Relaxed structures: TiS

One point defect at a time was put into TiS: S vacancy; S interstitial. The perfect cell has 36 atoms. Its lattice was held, and the atoms relaxed.

A neutral S vacancy in TiS (P63/mmc), 36-atom cell, relaxed in PBEsol (VASP):
{"group": "R3m", "cell": {"a": 9.621, "c": 19.236}, "sites": [["S", "3a", 0, 0, 0.3614], ["S", "3a", 0, 0, 0.6941], ["S", "9b", 0.1104, 0.2209, 0.8613], ["S", "9b", 0.1105, 0.2211, 0.1938], ["S", "9b", 0.111, 0.5555, 0.1949], ["S", "18c", 0.0048, 0.3373, 0.6944], ["Ti", "9b", 0.2198, 0.4397, 0.7797], ["Ti", "9b", 0.2199, 0.4397, 0.6095], ["Ti", "9b", 0.2208, 0.1104, 0.2778], ["Ti", "9b", 0.2213, 0.1106, 0.7772], ["Ti", "9b", 0.2214, 0.4428, 0.2779], ["Ti", "9b", 0.2215, 0.4429, 0.1113]]}

A neutral S interstitial in TiS (P63/mmc), 36-atom cell, relaxed in PBEsol (VASP):
{"group": "R3m", "cell": {"a": 9.621, "c": 19.236}, "sites": [["S", "3a", 0, 0, 0.0781], ["S", "3a", 0, 0, 0.3545], ["S", "3a", 0, 0, 0.6906], ["S", "3a", 0, 0, 0.9726], ["S", "9b", 0.1047, 0.5523, 0.8555], ["S", "9b", 0.1068, 0.2136, 0.5181], ["S", "9b", 0.1086, 0.2172, 0.8611], ["S", "18c", 0.0034, 0.3345, 0.3556], ["Ti", "9b", 0.203, 0.406, 0.6029], ["Ti", "9b", 0.2035, 0.4071, 0.7767], ["Ti", "9b", 0.2167, 0.1083, 0.2717], ["Ti", "9b", 0.2176, 0.1088, 0.774], ["Ti", "9b", 0.2181, 0.109, 0.6046], ["Ti", "9b", 0.2221, 0.4441, 0.1034]]}
